Relaxed structures: Mg3Sc

In Mg3Sc, one Mg atom in 24 was replaced by Li, Cd or Pb. All runs used one cell of 32 atoms, in which the atoms and the lattice relaxed.

Li substituting for Mg in Mg3Sc (Pm-3m), 1 in 24, relaxed in PBEsol:
{"group": "P4/mmm", "cell": {"a": 8.974, "c": 8.907}, "sites": [["Li", "1a", 0, 0, 0], ["Mg", "1b", 0, 0, 0.5], ["Mg", "1c", 0.5, 0.5, 0], ["Mg", "1d", 0.5, 0.5, 0.5], ["Mg", "2e", 0, 0.5, 0.5], ["Mg", "2f", 0, 0.5, 0], ["Mg", "8s", 0, 0.2485, 0.2474], ["Mg", "8t", 0.2498, 0.5, 0.2511], ["Sc", "4j", 0.252, 0.252, 0], ["Sc", "4k", 0.249, 0.249, 0.5]]}

Cd substituting for Mg in Mg3Sc (Pm-3m), 1 in 24, relaxed in PBEsol:
{"group": "P4/mmm", "cell": {"a": 8.918, "c": 8.99}, "sites": [["Cd", "1a", 0, 0, 0], ["Mg", "1b", 0, 0, 0.5], ["Mg", "1c", 0.5, 0.5, 0], ["Mg", "1d", 0.5, 0.5, 0.5], ["Mg", "2e", 0, 0.5, 0.5], ["Mg", "2f", 0, 0.5, 0], ["Mg", "8s", 0, 0.2479, 0.2498], ["Mg", "8t", 0.2491, 0.5, 0.2485], ["Sc", "4j", 0.2469, 0.2469, 0], ["Sc", "4k", 0.2504, 0.2504, 0.5]]}

Pb substituting for Mg in Mg3Sc (Pm-3m), 1 in 24, relaxed in PBEsol:
{"group": "P4/mmm", "cell": {"a": 8.897, "c": 9.083}, "sites": [["Mg", "1b", 0, 0, 0.5], ["Mg", "1c", 0.5, 0.5, 0], ["Mg", "1d", 0.5, 0.5, 0.5], ["Mg", "2e", 0, 0.5, 0.5], ["Mg", "2f", 0, 0.5, 0], ["Mg", "8s", 0, 0.2505, 0.2552], ["Mg", "8t", 0.2486, 0.5, 0.2463], ["Pb", "1a", 0, 0, 0], ["Sc", "4j", 0.2424, 0.2424, 0], ["Sc", "4k", 0.2519, 0.2519, 0.5]]}
